Relaxed structures: Sr2CrO4

Films of Sr2CrO4 with (001) faces were cut to different thicknesses. Each has the bulk's composition, and bare surfaces. Indices refer to the conventional cell of the ordered crystal (I4/mmm). The in-plane lattice was held at the bulk's, and all atoms relaxed.

Sr2CrO4 (I4/mmm), spin-polarized, relaxed in PBE (VASP):
{"group": "I4/mmm", "cell": {"a": 3.808, "c": 12.738}, "sites": [["Cr", "2a", 0, 0, 0], ["O", "4c", 0, 0.5, 0], ["O", "4e", 0, 0, 0.1568], ["Sr", "4e", 0, 0, 0.3543]]}

The (001) surface of Sr2CrO4 (I4/mmm), 6.4 Å film, spin-polarized, relaxed in PBE (VASP):
7
Lattice="3.8087 0 0 0 3.8087 0 0 0 16.9881" pbc="T T F"
O 1.904 1.904 6.515
Sr 0 0 6.662
O 1.904 0 8.494
O 0 1.904 8.494
Cr 1.904 1.904 8.494
Sr 0 0 10.326
O 1.904 1.904 10.473

The (001) surface of Sr2CrO4 (I4/mmm), 6.4 Å film, spin-polarized, relaxed in PBEsol (SIESTA):
7
Lattice="3.7598 0 0 0 3.7598 0 0 0 16.9881" pbc="T T F"
O 1.88 1.88 6.54
Sr 0 0 6.688
O 1.88 0 8.494
O 0 1.88 8.494
Cr 1.88 1.88 8.494
Sr 0 0 10.3
O 1.88 1.88 10.449

The (001) surface of Sr2CrO4 (I4/mmm), 12.7 Å film, spin-polarized, relaxed in PBE (VASP):
14
Lattice="3.8087 0 0 0 3.8087 0 0 0 23.3434" pbc="T T F"
O 1.904 1.904 6.503
Sr 0 0 6.659
O 1.904 0 8.472
O 0 1.904 8.472
Cr 1.904 1.904 8.466
Sr 0 0 10.348
O 1.904 1.904 10.481
O 0 0 12.862
Sr 1.904 1.904 12.995
Cr 0 0 14.877
O 1.904 0 14.871
O 0 1.904 14.871
Sr 1.904 1.904 16.685
O 0 0 16.841

The (001) surface of Sr2CrO4 (I4/mmm), 12.7 Å film, spin-polarized, relaxed in PBEsol (SIESTA):
14
Lattice="3.7598 0 0 0 3.7598 0 0 0 23.3434" pbc="T T F"
O 1.88 1.88 6.576
Sr 0 0 6.734
O 1.88 0 8.522
O 0 1.88 8.522
Cr 1.88 1.88 8.514
Sr 0 0 10.368
O 1.88 1.88 10.499
O 0 0 12.844
Sr 1.88 1.88 12.975
Cr 0 0 14.829
O 1.88 0 14.822
O 0 1.88 14.822
Sr 1.88 1.88 16.609
O 0 0 16.767

The (001) surface of Sr2CrO4 (I4/mmm), 19.1 Å film, spin-polarized, relaxed in PBE (VASP):
21
Lattice="3.8087 0 0 0 3.8087 0 0 0 29.6986" pbc="T T F"
O 1.904 1.904 6.497
Sr 0 0 6.653
O 1.904 0 8.466
O 0 1.904 8.466
Cr 1.904 1.904 8.46
Sr 0 0 10.339
O 1.904 1.904 10.476
O 0 0 12.854
Sr 1.904 1.904 12.993
Cr 0 0 14.849
O 1.904 0 14.849
O 0 1.904 14.849
Sr 1.904 1.904 16.706
O 0 0 16.845
O 1.904 1.904 19.223
Sr 0 0 19.359
O 1.904 0 21.232
O 0 1.904 21.232
Cr 1.904 1.904 21.238
Sr 0 0 23.046
O 1.904 1.904 23.202

The (001) surface of Sr2CrO4 (I4/mmm), 19.1 Å film, spin-polarized, relaxed in PBEsol (SIESTA):
21
Lattice="3.7598 0 0 0 3.7598 0 0 0 29.6986" pbc="T T F"
O 1.88 1.88 6.618
Sr 0 0 6.776
O 1.88 0 8.563
O 0 1.88 8.563
Cr 1.88 1.88 8.556
Sr 0 0 10.408
O 1.88 1.88 10.541
O 0 0 12.883
Sr 1.88 1.88 13.02
Cr 0 0 14.849
O 1.88 0 14.849
O 0 1.88 14.849
Sr 1.88 1.88 16.678
O 0 0 16.815
O 1.88 1.88 19.157
Sr 0 0 19.29
O 1.88 0 21.135
O 0 1.88 21.135
Cr 1.88 1.88 21.143
Sr 0 0 22.922
O 1.88 1.88 23.081
